TaIr2Al (P4/mmm)

This crystal was derived from TaRu2Al (P4/mmm; itself made from TaRu by substitution) by replacing Ru by Ir.

Method
We optimised the atoms and lattice with plane-wave PBEsol, keeping the symmetry. For comparison we relaxed it with the machine-learned potential MACE-MPA-0.

Computing times, on virtual CPUs of a shared Intel Xeon (Granite Rapids) server
Method | k-points | One run
PBEsol | 13×13×7 | 22 s on 1 CPU
r2SCAN | 13×13×7 | 50 s on 1 CPU
MACE-MPA-0 | n/a | under 1 s on 1 CPU
One run is the wall time to compute the 4-atom cell from scratch, at fixed geometry with those k-points, plus any analysis of its bands, orbitals and charges, which differs between methods.

The cell's proportions changed by 24% as it relaxed. The plasma energy is the unscreened one, from the bands' slopes on the Fermi surface, which was sampled on a fine grid of its own, and not on the k-mesh. It is not the plasmon's energy, which is shifted by transitions between bands. Among metals that have been measured, Drude fits to optical data mostly come within 10% of such values for simple and noble metals. They are up to about 40% lower for transition metals and their compounds, and lower still for strongly correlated ones. The mean over directions is a root mean square. Spin-orbit coupling can matter with Ir and Ta: in tests on metals with 5d elements, it lowered the plasma energy by 5% typically and 17% at most. The resistivity is only the part that phonons cause in a perfect, ordered crystal, by the Boltzmann equation with harmonic phonons and no thermal expansion. In tests, half of 39 compounds measured 1.2 to 2 times PBEsol's, in part from their defects. A third measured more, carbides often several times as much, and a few somewhat less. Spin-orbit coupling is left out, and can matter with Ir or Ta: in tests with Ta, W, Re, Ir and Pt, leaving it out put the resistivity 4 to 36% low. The mean over directions is the inverse of the mean conductivity, and is near a polycrystal's value.

Structure
The crystal is tetragonal (P4/mmm). Its primitive cell in extended XYZ format, in Å:
4
Lattice="2.8823 0 0 0 2.8823 0 0 0 6.9741" pbc="T T T"
Al 1.441 1.441 0
Ir 0 0 5.379
Ir 0 0 1.595
Ta 1.441 1.441 3.487

Properties
Property | PBEsol | MACE-MPA-0
Formation energy (eV/atom) | −0.816 | −0.815
Volume per atom (Å³) | 14.48 | 14.90
Resistivity from phonons at 300 K (mean over directions), in μΩ cm | 7.7 | n/a
Drude plasma energy (mean over directions), in eV | 6.76 | n/a

It has no band gap in PBEsol, and the states at the Fermi level are mainly Ta d and Ir d.

Stability
At 0 K, PBEsol finds no imaginary vibration in a supercell of 72 atoms.